Relaxed structures: MgAg

In MgAg, every Mg atom was replaced by Li or Cd. Each began in the structure of MgAg, and the atoms and the lattice relaxed within its symmetry.

CdAg (Pm-3m), relaxed in PBE+D3(BJ) (VASP):
{"group": "Pm-3m", "cell": {"a": 3.327}, "sites": [["Ag", "1a", 0, 0, 0], ["Cd", "1b", 0.5, 0.5, 0.5]]}

LiAg (Pm-3m), held on the lattice of MgAg, relaxed in PBE+D3(BJ) (VASP):
{"group": "Pm-3m", "cell": {"a": 3.268}, "sites": [["Ag", "1a", 0, 0, 0], ["Li", "1b", 0.5, 0.5, 0.5]]}

LiAg (Pm-3m), held on the lattice of MgAg, relaxed in r2SCAN (our DFT code):
{"group": "Pm-3m", "cell": {"a": 3.304}, "sites": [["Ag", "1a", 0, 0, 0], ["Li", "1b", 0.5, 0.5, 0.5]]}
